Ru4ZnGa5 (P4/mmm)

Ru4ZnGa5 was modelled from Ru4AuGa5 (P4/mmm) by replacing Au by Zn.

Method
The geometry is from r2SCAN (our DFT code, 500 eV cutoff) under symmetry constraints. Single-point runs followed with the hybrid HSE06 (our DFT code). Values from PBEsol (our DFT code) and the machine-learned potential PET-MAD-S 1.6 follow a separate relaxation.

Computing times, on virtual CPUs of a shared AMD EPYC server
Method | k-points | One run
r2SCAN (our DFT code) | 10×10×2 | 52 s on 1 CPU
r2SCAN (VASP) | 10×10×2 | not given
PBEsol (our DFT code) | 10×10×2 | 28 s on 1 CPU
r2SCAN+SOC (our DFT code) | 10×10×2 | 59 s on 2 CPUs
HSE06 (our DFT code) | 10×10×2 | 45 s on 6 CPUs
HISS (our DFT code) | 10×10×2 | 38 s on 6 CPUs
PET-MAD-S 1.6 | n/a | under 1 s on 1 CPU
One run is the wall time to compute the 10-atom cell from scratch, at fixed geometry with those k-points, plus any analysis of its bands, orbitals and charges, which differs between methods.

HSE06 tends to make a metal's bands too wide and its moments too large, so a GGA is often nearer to measurement. The density of states is a broadened average over interpolated bands, and can be 20% or more from the value at the Fermi level itself.

Properties
Formation energy (eV/atom): r2SCAN gives −0.268, PBEsol gives −0.253, PET-MAD-S 1.6 gives −0.293
Volume per atom (Å³): r2SCAN gives 13.74, PBEsol gives 13.61, PET-MAD-S 1.6 gives 13.75
Bulk modulus (GPa): PBEsol gives 185, PET-MAD-S 1.6 gives 162
Density of states at E_F (states/eV per atom): r2SCAN gives 0.52, HSE06 gives 0.27, PBEsol gives 0.58
Shear modulus (GPa): PBEsol gives 78, PET-MAD-S 1.6 gives 75
Debye temperature from elasticity (K): PBEsol gives 389, PET-MAD-S 1.6 gives 381

It has no band gap in r2SCAN, and the states at the Fermi level are mainly Ru d. It has none in HSE06 or HISS either.

Stability
At 0 K, PBEsol finds no imaginary vibration at the zone centre.

Structure
data_Ru4ZnGa5
_symmetry_space_group_name_H-M 'P4/mmm'
_symmetry_Int_Tables_number 123
_cell_length_a 3.098
_cell_length_b 3.098
_cell_length_c 14.317
_cell_angle_alpha 90
_cell_angle_beta 90
_cell_angle_gamma 90
loop_
_atom_site_label
_atom_site_fract_x
_atom_site_fract_y
_atom_site_fract_z
Ga1 0.5 0.5 0.5
Ga2 0.5 0.5 0.1038
Ga3 0.5 0.5 0.2986
Ru1 0 0 0.1897
Ru2 0 0 0.397
Zn1 0 0 0